HfPt6Ga (P4/mmm)

This crystal was derived from HfRh6Ga (P4/mmm) by replacing Rh by Pt.

How was it computed?
We optimised the atoms and lattice with plane-wave r2SCAN in our DFT code, keeping the symmetry. For comparison we relaxed it with PBEsol (our DFT code).

Computing times, on virtual CPUs of a shared AMD EPYC server
Method | k-points | One run
r2SCAN (our DFT code) | 7×7×10 | 79 s on 1 CPU
PBEsol (our DFT code) | 7×7×10 | 46 s on 1 CPU
MS0 (VASP) | 7×7×10 | not given
LAK (VASP) | 7×7×10 | not given
HSE06 (our DFT code) | 6×6×8 | 67 s on 8 CPUs
HSE03 (our DFT code) | 6×6×8 | 58 s on 8 CPUs
One run is the wall time to compute the 8-atom cell from scratch, at fixed geometry with those k-points, plus any analysis of its bands, orbitals and charges, which differs between methods.

The resistivity is only the part that phonons cause in a perfect, ordered crystal, by the Boltzmann equation with harmonic phonons and no thermal expansion. In tests, half of 74 compounds measured 1.1 to 2 times r2SCAN's value, or 1.2 to 2.1 times PBEsol's, in part from their defects. A quarter measured more, carbides often several times as much, and a few about a third less than was computed. Spin-orbit coupling is left out, and can matter with Hf or Pt: in tests with Ta, W, Re, Ir and Pt, leaving it out put the resistivity 4 to 36% low. The mean over directions is the inverse of the mean conductivity, and is near a polycrystal's value.

What does the calculation predict?
Property | r2SCAN | PBEsol
Formation energy (eV/atom) | −0.815 | −0.786
Volume per atom (Å³) | 15.54 | 15.31
Resistivity from phonons at 300 K (mean over directions), in μΩ cm | 30.0 | 27.8
Bulk modulus (GPa) | n/a | 249

It has no band gap in r2SCAN, and the states at the Fermi level are mainly Pt d. It has none in HSE06 or HSE03 either.

What is known of its stability?
At 0 K, r2SCAN finds no imaginary vibration in a supercell of 128 atoms.

Where are the atoms?
data_HfPt6Ga
_symmetry_space_group_name_H-M 'P4/mmm'
_symmetry_Int_Tables_number 123
_cell_length_a 5.612
_cell_length_b 5.612
_cell_length_c 3.947
_cell_angle_alpha 90
_cell_angle_beta 90
_cell_angle_gamma 90
loop_
_atom_site_label
_atom_site_fract_x
_atom_site_fract_y
_atom_site_fract_z
Ga1 0.5 0.5 0
Pt1 0 0.5 0
Pt2 0.2504 0.2504 0.5
Hf1 0 0 0